Relaxed structures: GeSiCSn

One point defect at a time was put into GeSiCSn: Si vacancy (next to 1 C); Si interstitial. The perfect cell has 32 atoms. Its lattice was held, and the atoms relaxed.

GeSiCSn (P3m1), relaxed in r2SCAN (VASP):
{"group": "P3m1", "cell": {"a": 3.728, "c": 12.322}, "sites": [["C", "1a", 0, 0, 0.9802], ["C", "1b", "1/3", "2/3", 0.7457], ["Ge", "1a", 0, 0, 0.516], ["Ge", "1c", "2/3", "1/3", 0.2522], ["Si", "1a", 0, 0, 0.3231], ["Si", "1b", "1/3", "2/3", 0.5908], ["Sn", "1a", 0, 0, 0.8026], ["Sn", "1c", "2/3", "1/3", 0.0372]]}

GeSiCSn (P3m1), relaxed in PBEsol (GPAW):
{"group": "P3m1", "cell": {"a": 3.723, "c": 12.319}, "sites": [["C", "1b", "1/3", "2/3", 0.0197], ["C", "1c", "2/3", "1/3", 0.2522], ["Ge", "1a", 0, 0, 0.7501], ["Ge", "1b", "1/3", "2/3", 0.484], ["Si", "1b", "1/3", "2/3", 0.6773], ["Si", "1c", "2/3", "1/3", 0.407], ["Sn", "1a", 0, 0, 0.9648], ["Sn", "1b", "1/3", "2/3", 0.1969]]}

GeSiCSn (P3m1), relaxed in LDA (CP2K):
{"group": "P3m1", "cell": {"a": 3.67, "c": 12.156}, "sites": [["C", "1b", "1/3", "2/3", 0.0197], ["C", "1c", "2/3", "1/3", 0.2531], ["Ge", "1a", 0, 0, 0.7493], ["Ge", "1b", "1/3", "2/3", 0.4842], ["Si", "1b", "1/3", "2/3", 0.6775], ["Si", "1c", "2/3", "1/3", 0.4088], ["Sn", "1a", 0, 0, 0.9631], ["Sn", "1b", "1/3", "2/3", 0.1964]]}

A neutral Si vacancy (next to 1 C) in GeSiCSn (P3m1), 32-atom cell, spin-polarized, relaxed in r2SCAN (VASP):
{"group": "P3m1", "cell": {"a": 7.456, "c": 12.322}, "sites": [["C", "1b", "1/3", "2/3", 0.2349], ["C", "1c", "2/3", "1/3", 0.02], ["C", "3d", 0.1659, 0.3317, 0.0207], ["C", "3d", 0.3343, 0.1672, 0.2551], ["Ge", "1a", 0, 0, 0.7477], ["Ge", "1c", "2/3", "1/3", 0.486], ["Ge", "3d", 0.0008, 0.5004, 0.7492], ["Ge", "3d", 0.1711, 0.3422, 0.4836], ["Si", "1c", "2/3", "1/3", 0.6789], ["Si", "3d", 0.1669, 0.3338, 0.6765], ["Si", "3d", 0.3362, 0.1681, 0.4087], ["Sn", "1a", 0, 0, 0.9627], ["Sn", "1c", "2/3", "1/3", 0.1973], ["Sn", "3d", 0.0012, 0.5006, 0.9644], ["Sn", "3d", 0.1666, 0.3333, 0.1994]]}

A neutral Si vacancy (next to 1 C) in GeSiCSn (P3m1), 32-atom cell, spin-polarized, relaxed in PBEsol (GPAW):
{"group": "P3m1", "cell": {"a": 7.445, "c": 12.319}, "sites": [["C", "1b", "1/3", "2/3", 0.2389], ["C", "1c", "2/3", "1/3", 0.0215], ["C", "3d", 0.1658, 0.3316, 0.0215], ["C", "3d", 0.3339, 0.1669, 0.2549], ["Ge", "1a", 0, 0, 0.7475], ["Ge", "1c", "2/3", "1/3", 0.4849], ["Ge", "3d", 0.0029, 0.5014, 0.752], ["Ge", "3d", 0.1846, 0.3692, 0.4777], ["Si", "1c", "2/3", "1/3", 0.6779], ["Si", "3d", 0.1673, 0.3346, 0.6721], ["Si", "3d", 0.3315, 0.1658, 0.4096], ["Sn", "1a", 0, 0, 0.9643], ["Sn", "1c", "2/3", "1/3", 0.1991], ["Sn", "3d", 0.0013, 0.5007, 0.9671], ["Sn", "3d", 0.1676, 0.3351, 0.2006]]}

A neutral Si vacancy (next to 1 C) in GeSiCSn (P3m1), 32-atom cell, spin-polarized, relaxed in LDA (CP2K):
{"group": "P3m1", "cell": {"a": 7.341, "c": 12.156}, "sites": [["C", "1a", 0, 0, 0.241], ["C", "1b", "1/3", "2/3", 0.0193], ["C", "3d", 0.0013, 0.5006, 0.2532], ["C", "3d", 0.3345, 0.1672, 0.0209], ["Ge", "1b", "1/3", "2/3", 0.4867], ["Ge", "1c", "2/3", "1/3", 0.7493], ["Ge", "3d", 0.166, 0.332, 0.7506], ["Ge", "3d", 0.3249, 0.1624, 0.4821], ["Si", "1b", "1/3", "2/3", 0.6799], ["Si", "3d", 0.004, 0.502, 0.4072], ["Si", "3d", 0.3329, 0.1665, 0.6761], ["Sn", "1b", "1/3", "2/3", 0.1958], ["Sn", "1c", "2/3", "1/3", 0.9646], ["Sn", "3d", 0.1659, 0.3317, 0.965], ["Sn", "3d", 0.3284, 0.1642, 0.1995]]}

A neutral Si interstitial in GeSiCSn (P3m1), 32-atom cell, relaxed in r2SCAN (VASP):
33
Lattice="7.4561 0 0 -3.7281 6.4572 0 0 0 12.3221" pbc="T T T"
C 0.017 2.15 0.266
C 3.745 2.143 0.256
C -1.846 5.371 0.292
C 1.875 5.368 0.266
Sn 3.746 2.142 2.437
Sn 0.011 2.156 2.447
Sn 1.866 5.37 2.447
Sn -1.864 5.382 2.471
C 1.878 1.093 3.126
C 5.61 1.066 3.137
C -0.001 4.306 3.149
C 3.721 4.285 3.126
Si 1.894 1.093 5.016
Si 5.592 1.075 5.034
Si 0.034 4.284 5.044
Si 3.73 4.271 5.016
Ge 0.009 2.138 5.946
Ge -1.842 5.369 5.918
Ge 1.881 5.379 5.945
Ge 3.768 2.13 6.034
Si 1.936 0.34 7.961
Si 4.402 4.609 7.959
Si 0.139 2.183 8.301
Si 1.906 5.241 8.3
Si 4.025 1.983 8.455
Ge 7.313 0.08 9.327
Ge 2.079 3.102 9.26
Ge -1.627 3.375 9.322
Ge -0.005 6.182 9.322
Sn -1.851 3.226 11.919
Sn 1.883 3.218 11.896
Sn 0.009 6.448 11.92
Sn -3.703 6.443 11.959

A neutral Si interstitial in GeSiCSn (P3m1), 32-atom cell, relaxed in PBEsol (GPAW):
33
Lattice="7.4452 0 0 -3.7226 6.4477 0 0 0 12.3187" pbc="T T T"
C 0.021 2.14 0.25
C 1.88 5.358 0.25
C 3.736 2.141 0.261
C -1.848 5.365 0.314
Sn 0.015 2.148 2.43
Sn 3.739 2.139 2.442
Sn 1.869 5.36 2.43
Sn -1.86 5.371 2.477
C 1.87 1.088 3.112
C 5.608 1.06 3.113
C 0.011 4.291 3.128
C 3.715 4.283 3.113
Si 1.896 1.043 5
Si 5.589 1.071 5.013
Si 0.09 4.246 5.025
Si 3.767 4.282 5.001
Ge 0.02 2.103 5.977
Ge 3.755 2.129 6.025
Ge -1.759 5.314 5.991
Ge 1.912 5.377 5.977
Si 1.991 0.538 7.867
Si 4.256 4.457 7.868
Si 0.019 2.241 8.356
Si 1.794 5.307 8.356
Si 4.133 1.916 8.468
Ge 2.106 3.08 9.222
Ge 7.363 0.048 9.274
Ge -1.545 3.677 9.395
Ge -0.228 5.956 9.393
Sn -1.852 3.222 11.944
Sn 1.88 3.212 11.877
Sn -3.693 6.43 11.928
Sn 0.006 6.441 11.944

A neutral Si interstitial in GeSiCSn (P3m1), 32-atom cell, relaxed in LDA (CP2K):
33
Lattice="7.3406 0 0 -3.6703 6.3571 0 0 0 12.1558" pbc="T T T"
C 0.018 2.111 0.253
C 3.684 2.111 0.255
C -1.822 5.29 0.3
C 1.851 5.286 0.253
Sn 0.018 2.114 2.393
Sn 3.687 2.109 2.4
Sn -1.833 5.297 2.43
Sn 1.848 5.284 2.393
C 5.529 1.046 3.079
C 1.847 1.072 3.075
C 0.012 4.231 3.086
C 3.665 4.222 3.075
Si 1.87 1.045 4.945
Si 3.7 4.215 4.944
Si 5.506 1.06 4.96
Si 0.082 4.191 4.962
Ge 0.017 2.082 5.884
Ge -1.751 5.248 5.872
Ge 1.876 5.302 5.884
Ge 3.706 2.099 5.953
Si 1.924 0.433 7.805
Si 4.258 4.475 7.805
Si 0.07 2.199 8.221
Si 1.801 5.197 8.221
Si 4.024 1.914 8.357
Ge 2.067 3.045 9.134
Ge 7.204 0.079 9.186
Ge -1.552 3.507 9.249
Ge -0.144 5.945 9.249
Sn 1.849 3.171 11.727
Sn -1.824 3.176 11.769
Sn -3.647 6.343 11.776
Sn 0.008 6.349 11.769
